Relaxed structures: MgMnO3

In MgMnO3, one Mg atom in 8 was replaced by Ga, In or Au. All runs used one cell of 40 atoms, in which the atoms and the lattice relaxed.

Ga substituting for Mg in MgMnO3 (R-3), 1 in 8, spin-polarized, relaxed in PBEsol (VASP):
{"group": "R3", "cell": {"a": 9.862, "c": 13.638}, "sites": [["Ga", "3a", 0, 0, 0.1398], ["Mg", "3a", 0, 0, 0.8589], ["Mg", "9b", 0.1664, 0.334, 0.4743], ["Mg", "9b", 0.167, 0.3355, 0.1925], ["Mn", "3a", 0, 0, 0.3436], ["Mn", "3a", 0, 0, 0.6586], ["Mn", "9b", 0.0004, 0.5022, 0.3421], ["Mn", "9b", 0.1664, 0.8326, 0.99], ["O", "9b", 0.0074, 0.1816, 0.0804], ["O", "9b", 0.0095, 0.6868, 0.0768], ["O", "9b", 0.0139, 0.1587, 0.7449], ["O", "9b", 0.0218, 0.8467, 0.5892], ["O", "9b", 0.0222, 0.3466, 0.5897], ["O", "9b", 0.1536, 0.6753, 0.5887], ["O", "9b", 0.1549, 0.1436, 0.2529], ["O", "9b", 0.1761, 0.0222, 0.4115]]}

In substituting for Mg in MgMnO3 (R-3), 1 in 8, spin-polarized, relaxed in PBEsol (VASP):
{"group": "R3", "cell": {"a": 9.919, "c": 13.745}, "sites": [["In", "3a", 0, 0, 0.1371], ["Mg", "3a", 0, 0, 0.8582], ["Mg", "9b", 0.1671, 0.8326, 0.4731], ["Mg", "9b", 0.1693, 0.3401, 0.193], ["Mn", "3a", 0, 0, 0.3457], ["Mn", "3a", 0, 0, 0.6578], ["Mn", "9b", 0.0032, 0.5019, 0.3404], ["Mn", "9b", 0.1671, 0.8316, 0.9905], ["O", "9b", 0.0078, 0.1971, 0.0788], ["O", "9b", 0.0081, 0.689, 0.0775], ["O", "9b", 0.0119, 0.1566, 0.7433], ["O", "9b", 0.0215, 0.3468, 0.5888], ["O", "9b", 0.0233, 0.8483, 0.5881], ["O", "9b", 0.1553, 0.6757, 0.5905], ["O", "9b", 0.1569, 0.1503, 0.2576], ["O", "9b", 0.1744, 0.0223, 0.412]]}

Au substituting for Mg in MgMnO3 (R-3), 1 in 8, spin-polarized, relaxed in PBEsol (VASP) (doubtful):
{"group": "R3", "cell": {"a": 9.898, "c": 13.82}, "sites": [["Au", "3a", 0, 0, 0.1412], ["Mg", "3a", 0, 0, 0.8585], ["Mg", "9b", 0.1663, 0.8322, 0.4727], ["Mg", "9b", 0.1669, 0.3345, 0.1918], ["Mn", "3a", 0, 0, 0.3468], ["Mn", "3a", 0, 0, 0.6568], ["Mn", "9b", 0.0005, 0.5005, 0.6576], ["Mn", "9b", 0.0032, 0.502, 0.3396], ["O", "9b", 0.007, 0.69, 0.078], ["O", "9b", 0.0077, 0.1989, 0.0759], ["O", "9b", 0.0122, 0.1568, 0.7424], ["O", "9b", 0.0212, 0.8468, 0.5877], ["O", "9b", 0.0217, 0.347, 0.588], ["O", "9b", 0.1539, 0.6752, 0.5894], ["O", "9b", 0.1602, 0.1538, 0.2637], ["O", "9b", 0.1752, 0.0224, 0.4121]]}
